Relaxed structures: MnS6F2

In MnS6F2, the spins of the Mn atoms were started parallel, alternating in sign from one plane of Mn to the next, or absent. Indices refer to the conventional cell of the ordered crystal (C2/m). The atoms, the lattice and the sizes of the moments relaxed in each state.

MnS6F2 (C2/m), spins ferromagnetic, relaxed in r2SCAN+rVV10 (VASP):
{"group": "C2/m", "cell": {"a": 8.937, "b": 10.465, "c": 3.545, "beta": 90.3}, "sites": [["F", "4h", 0, 0.1173, 0.5], ["Mn", "2a", 0, 0, 0], ["S", "4i", 0.2059, 0.5, 0.8661], ["S", "8j", 0.104, 0.3437, 0.1205]]}

MnS6F2 (C2/m), spins ferromagnetic, relaxed in rev-vdW-DF2 (VASP):
{"group": "C2/m", "cell": {"a": 8.898, "b": 10.584, "c": 3.545, "beta": 90.43}, "sites": [["F", "4h", 0, 0.1174, 0.5], ["Mn", "2a", 0, 0, 0], ["S", "4i", 0.2076, 0.5, 0.8621], ["S", "8j", 0.1055, 0.3438, 0.1225]]}

MnS6F2 (C2/m), spins ferromagnetic, relaxed in LDA (Quantum ESPRESSO):
{"group": "C2/m", "cell": {"a": 8.727, "b": 10.113, "c": 3.469, "beta": 90.2}, "sites": [["F", "4h", 0, 0.1195, 0.5], ["Mn", "2a", 0, 0, 0], ["S", "4i", 0.2122, 0.5, 0.8617], ["S", "8j", 0.1056, 0.3391, 0.127]]}

MnS6F2 (C2/m), spins alternating (001) planes, relaxed in r2SCAN+rVV10 (VASP):
{"group": "C2/m", "cell": {"a": 8.94, "b": 10.45, "c": 3.547, "beta": 90.31}, "sites": [["F", "4h", 0, 0.1169, 0.5], ["Mn", "2a", 0, 0, 0], ["S", "4i", 0.2059, 0.5, 0.8664], ["S", "8j", 0.1039, 0.3435, 0.1207]]}

MnS6F2 (C2/m), spins alternating (001) planes, relaxed in rev-vdW-DF2 (VASP):
{"group": "C2/m", "cell": {"a": 8.899, "b": 10.562, "c": 3.547, "beta": 90.43}, "sites": [["F", "4h", 0, 0.1167, 0.5], ["Mn", "2a", 0, 0, 0], ["S", "4i", 0.2078, 0.5, 0.8624], ["S", "8j", 0.1054, 0.3435, 0.1226]]}

MnS6F2 (C2/m), spins alternating (010) planes, relaxed in r2SCAN+rVV10 (VASP):
{"group": "C2/m", "cell": {"a": 8.939, "b": 10.473, "c": 3.544, "beta": 90.31}, "sites": [["F", "4h", 0, 0.1173, 0.5], ["Mn", "2a", 0, 0, 0], ["S", "4i", 0.2058, 0.5, 0.8663], ["S", "8j", 0.1039, 0.3438, 0.1206]]}

MnS6F2 (C2/m), spins alternating (010) planes, relaxed in rev-vdW-DF2 (VASP):
{"group": "C2/m", "cell": {"a": 8.897, "b": 10.583, "c": 3.544, "beta": 90.46}, "sites": [["F", "4h", 0, 0.1174, 0.5], ["Mn", "2a", 0, 0, 0], ["S", "4i", 0.2076, 0.5, 0.8624], ["S", "8j", 0.1054, 0.3437, 0.1227]]}

MnS6F2 (started in C2/m), spins alternating (110) planes, relaxed in r2SCAN+rVV10 (VASP):
{"group": "P-1", "cell": {"a": 3.537, "b": 6.646, "c": 7.068, "alpha": 99.59, "beta": 90.54, "gamma": 90.03}, "sites": [["F", "2i", 0.4938, 0.8445, 0.0736], ["Mn", "1a", 0, 0, 0], ["S", "2i", 0.1193, 0.7606, 0.423], ["S", "2i", 0.1232, 0.4761, 0.7604], ["S", "2i", 0.1324, 0.2697, 0.3177]]}

MnS6F2 (started in C2/m), spins alternating (110) planes, relaxed in rev-vdW-DF2 (VASP):
{"group": "P-1", "cell": {"a": 3.544, "b": 6.889, "c": 6.938, "alpha": 100.0, "beta": 90.5, "gamma": 90.03}, "sites": [["F", "2i", 0.4959, 0.8769, 0.1115], ["Mn", "1a", 0, 0, 0], ["S", "2i", 0.12, 0.7612, 0.4453], ["S", "2i", 0.1249, 0.4536, 0.7622], ["S", "2i", 0.1381, 0.2889, 0.2955]]}

MnS6F2 (C2/m), no spin, relaxed in r2SCAN+rVV10 (VASP):
{"group": "C2/m", "cell": {"a": 8.17, "b": 10.786, "c": 3.44, "beta": 94.8}, "sites": [["F", "4h", 0, 0.1083, 0.5], ["Mn", "2a", 0, 0, 0], ["S", "4i", 0.23, 0.5, 0.8882], ["S", "8j", 0.1121, 0.3479, 0.1413]]}

MnS6F2 (C2/m), no spin, relaxed in rev-vdW-DF2 (VASP):
{"group": "C2/m", "cell": {"a": 8.201, "b": 10.85, "c": 3.436, "beta": 95.26}, "sites": [["F", "4h", 0, 0.1081, 0.5], ["Mn", "2a", 0, 0, 0], ["S", "4i", 0.2326, 0.5, 0.8839], ["S", "8j", 0.1121, 0.3468, 0.1455]]}

MnS6F2 (C2/m), no spin, relaxed in LDA (Quantum ESPRESSO):
{"group": "C2/m", "cell": {"a": 8.112, "b": 10.355, "c": 3.35, "beta": 95.32}, "sites": [["F", "4h", 0, 0.1093, 0.5], ["Mn", "2a", 0, 0, 0], ["S", "4i", 0.2352, 0.5, 0.8864], ["S", "8j", 0.1113, 0.3424, 0.1528]]}
